Relaxed structures: PbFCl

In PbFCl, every F atom was replaced by H or Br. Each began in the structure of PbFCl, and the atoms and the lattice relaxed within its symmetry.

PbFCl (P4/nmm), relaxed in r2SCAN (VASP):
{"group": "P4/nmm", "origin": 2, "cell": {"a": 4.107, "c": 7.248}, "sites": [["Cl", "2c", 0.25, 0.25, 0.3504], ["F", "2a", 0.25, 0.75, 0], ["Pb", "2c", 0.25, 0.25, 0.795]]}

PbHCl (P4/nmm), unstable to distortion according to a learned potential, relaxed in r2SCAN (VASP):
{"group": "P4/nmm", "origin": 2, "cell": {"a": 4.038, "c": 7.099}, "sites": [["Cl", "2c", 0.25, 0.25, 0.3449], ["H", "2a", 0.25, 0.75, 0], ["Pb", "2c", 0.25, 0.25, 0.8132]]}

PbHCl (P4/nmm), unstable to distortion according to a learned potential, relaxed in PBEsol (VASP):
{"group": "P4/nmm", "origin": 2, "cell": {"a": 3.999, "c": 6.95}, "sites": [["Cl", "2c", 0.25, 0.25, 0.3457], ["H", "2a", 0.25, 0.75, 0], ["Pb", "2c", 0.25, 0.25, 0.8122]]}

PbBrCl (P4/nmm), unstable to distortion according to a learned potential, relaxed in r2SCAN (VASP) (doubtful):
{"group": "P4/nmm", "origin": 2, "cell": {"a": 4.924, "c": 7.445}, "sites": [["Br", "2a", 0.25, 0.75, 0], ["Cl", "2c", 0.25, 0.25, 0.3718], ["Pb", "2c", 0.25, 0.25, 0.7508]]}

PbBrCl (P4/nmm), unstable to distortion according to a learned potential, relaxed in PBEsol (VASP):
{"group": "P4/nmm", "origin": 2, "cell": {"a": 4.804, "c": 7.416}, "sites": [["Br", "2a", 0.25, 0.75, 0], ["Cl", "2c", 0.25, 0.25, 0.3662], ["Pb", "2c", 0.25, 0.25, 0.748]]}

PbHCl (P4/nmm), held on the lattice of PbFCl, relaxed in r2SCAN (VASP):
{"group": "P4/nmm", "origin": 2, "cell": {"a": 4.107, "c": 7.251}, "sites": [["Cl", "2c", 0.25, 0.25, 0.339], ["H", "2a", 0.25, 0.75, 0], ["Pb", "2c", 0.25, 0.25, 0.8163]]}

PbHCl (P4/nmm), held on the lattice of PbFCl, relaxed in PBEsol (VASP):
{"group": "P4/nmm", "origin": 2, "cell": {"a": 4.065, "c": 7.185}, "sites": [["Cl", "2c", 0.25, 0.25, 0.3377], ["H", "2a", 0.25, 0.75, 0], ["Pb", "2c", 0.25, 0.25, 0.8166]]}
